Computed properties of Ba2FeGa (R3m)

This crystal was modelled from Ba2NiZn (R3m) by replacing Zn by Li, then replacing Ni by Fe, then replacing Li by Ga.

Method
We optimised the atoms and lattice with plane-wave PBEsol in VASP, keeping the symmetry. For comparison we relaxed it with the machine-learned potential MACE-MPA-0 and r2SCAN (our DFT code).

Computing times, on virtual CPUs of a shared AMD EPYC server
Method | k-points | One run
PBEsol (VASP) | 9×9×9 | not given
r2SCAN (our DFT code) | 9×9×9 | 52 s on 6 CPUs
HSE06 (our DFT code) | 5×5×5 | 99 s on 8 CPUs
MACE-MPA-0 | n/a | under 1 s on 1 CPU
One run is the wall time to compute the 8-atom cell from scratch, at fixed geometry with those k-points, plus any analysis of its bands, orbitals and charges, which differs between methods.

The density of states is a broadened average over interpolated bands, and can be 20% or more from the value at the Fermi level itself. Bulk Ba2FeGa was computed with one antiparallel order, which can lower its symmetry. At its relaxed geometry under PBEsol, the parallel order ends within 15 meV per magnetic atom, so the true order is left open.

Properties
Property | Method and value
Formation energy (eV/atom) | PBEsol gives 0.046, MACE-MPA-0 gives 0.011, r2SCAN gives −0.008
Volume per atom (Å³) | PBEsol gives 34.41, MACE-MPA-0 gives 39.87, r2SCAN gives 38.86
Bulk modulus (GPa) | MACE-MPA-0 gives 16
Density of states within 0.4 eV of E_F (states/eV per atom) | PBEsol gives 1.41, r2SCAN gives 0.95

It has no band gap in PBEsol. PBEsol+DMFT in the program w2dynamics has no result, as it moved more charge than its fixed density allows.

Stability
At 0 K, MACE-MPA-0 finds no imaginary vibration in a supercell of 32 atoms. In PBEsol it is unstable against its elements.

Structure
The crystal is trigonal (R3m). Its 8-atom cell in fractional coordinates:
a, b, c = 4.323, 4.323, 17.193 Å; α, β, γ = 97.22°, 90°, 120°
Fe 0.7911 0.5823 0.3734
Fe 0.2911 0.5823 0.8734
Ga 0.1244 0.2487 0.3731
Ga 0.6244 0.2487 0.8731
Ba 0.0001 0.0002 0.0003
Ba 0.4153 0.8307 0.246
Ba 0.5001 0.0002 0.5003
Ba 0.9153 0.8307 0.746